Computed properties of RbIn2TiCl6 (R3)

RbIn2TiCl6 was derived from KIn2TiCl6 (R3) by replacing K by Rb.

The geometry is from PBEsol (VASP, 450 eV cutoff) under symmetry constraints. Values from the machine-learned potential PET-OMat-S follow a separate relaxation.

Computing times, on virtual CPUs of a shared AMD EPYC server
Method | k-points | One run
PBEsol (VASP) | 5×5×5 | 3.5 min on 4 CPUs
HSE06 (VASP) | 3×3×3 | 10 min on 16 CPUs
HSE12s (VASP) | 3×3×3 | 13 min on 16 CPUs
PET-OMat-S | n/a | under 1 s on 1 CPU
One run is the wall time to compute the 10-atom cell from scratch, at fixed geometry with those k-points, plus any analysis of its bands, orbitals and charges, which differs between methods.

The density of states is a broadened average over interpolated bands, and can be 20% or more from the value at the Fermi level itself. The spins were started parallel, and another order may lie lower.

Property | Method and value
Formation energy (eV/atom) | PBEsol gives −1.357, PET-OMat-S gives −1.528
Spin moment per atom (μB) | PBEsol gives 0.10
Volume per atom (Å³) | PBEsol gives 30.45, PET-OMat-S gives 33.02
Density of states at E_F (states/eV per atom) | PBEsol gives 0.67

It has no band gap in PBEsol, and the states at the Fermi level are mainly Ti d. r2SCAN in the program VASP has no result, as its relaxation didn't settle in 14 steps. PBEsol+DMFT in the program w2dynamics has no result, as its self-consistent loop didn't settle.

At 0 K, PET-OMat-S finds almost no stiffness against one strain.

Trigonal, R3 (No. 146, hexagonal axes), with a = 7.492 Å, c = 18.787 Å
Cl 9b (0.0709, 0.6536, 0.2545), 9b (0.0870, 0.3807, 0.1055)
Rb 3a (0, 0, 0.9992)
Ti 3a (0, 0, 0.5083)
In 3a (0, 0, 0.2042), 3a (0, 0, 0.7151)